Relaxed structures: Ti3N2O3

Biaxial strain was applied to Ti3N2O3 in the (001) plane. Positive strain is tensile. Indices refer to the conventional cell of the ordered crystal (Cmc21). The atoms and the rest of the lattice relaxed, so that the only stress is the imposed one.

Ti3N2O3 (Cmc21), relaxed in PBE (Quantum ESPRESSO):
{"group": "Cmc2_1", "cell": {"a": 3.757, "b": 9.92, "c": 10.046}, "sites": [["N", "4a", 0, 0.0464, 0.8828], ["N", "4a", 0, 0.3023, 0.5765], ["O", "4a", 0, 0.0447, 0.6194], ["O", "4a", 0, 0.247, 0.2615], ["O", "4a", 0, 0.3145, 0.922], ["Ti", "4a", 0, 0.1341, 0.4421], ["Ti", "4a", 0, 0.1345, 0.0497], ["Ti", "4a", 0, 0.194, 0.7459]]}

Ti3N2O3 (Cmc21), +0.8% biaxial strain in the (001) plane, relaxed in PBE (Quantum ESPRESSO):
{"group": "Cmc2_1", "cell": {"a": 3.787, "b": 9.999, "c": 9.985}, "sites": [["N", "4a", 0, 0.046, 0.8829], ["N", "4a", 0, 0.3031, 0.5766], ["O", "4a", 0, 0.0457, 0.6193], ["O", "4a", 0, 0.2472, 0.2612], ["O", "4a", 0, 0.3141, 0.9224], ["Ti", "4a", 0, 0.1337, 0.4417], ["Ti", "4a", 0, 0.1337, 0.0502], ["Ti", "4a", 0, 0.1955, 0.7456]]}

Ti3N2O3 (Cmc21), +1.6% biaxial strain in the (001) plane, relaxed in PBE (Quantum ESPRESSO):
{"group": "Cmc2_1", "cell": {"a": 3.817, "b": 10.078, "c": 9.929}, "sites": [["N", "4a", 0, 0.0456, 0.8831], ["N", "4a", 0, 0.3041, 0.5769], ["O", "4a", 0, 0.0469, 0.6193], ["O", "4a", 0, 0.2473, 0.261], ["O", "4a", 0, 0.3136, 0.9227], ["Ti", "4a", 0, 0.1328, 0.0507], ["Ti", "4a", 0, 0.1333, 0.4412], ["Ti", "4a", 0, 0.1971, 0.7451]]}

Ti3N2O3 (Cmc21), +2.4% biaxial strain in the (001) plane, relaxed in PBE (Quantum ESPRESSO):
{"group": "Cmc2_1", "cell": {"a": 3.847, "b": 10.158, "c": 9.876}, "sites": [["N", "4a", 0, 0.0449, 0.8833], ["N", "4a", 0, 0.3053, 0.5772], ["O", "4a", 0, 0.0483, 0.6193], ["O", "4a", 0, 0.2473, 0.2608], ["O", "4a", 0, 0.3129, 0.9231], ["Ti", "4a", 0, 0.1316, 0.0511], ["Ti", "4a", 0, 0.1329, 0.4407], ["Ti", "4a", 0, 0.1989, 0.7445]]}

Ti3N2O3 (Cmc21), +2.4% biaxial strain in the (001) plane, other dimensions held, relaxed in PBE (Quantum ESPRESSO):
{"group": "Cmc2_1", "cell": {"a": 3.847, "b": 10.158, "c": 10.046}, "sites": [["N", "4a", 0, 0.0432, 0.8843], ["N", "4a", 0, 0.3058, 0.5789], ["O", "4a", 0, 0.0491, 0.6185], ["O", "4a", 0, 0.2489, 0.2627], ["O", "4a", 0, 0.3108, 0.923], ["Ti", "4a", 0, 0.1302, 0.0487], ["Ti", "4a", 0, 0.1346, 0.4409], ["Ti", "4a", 0, 0.1985, 0.743]]}
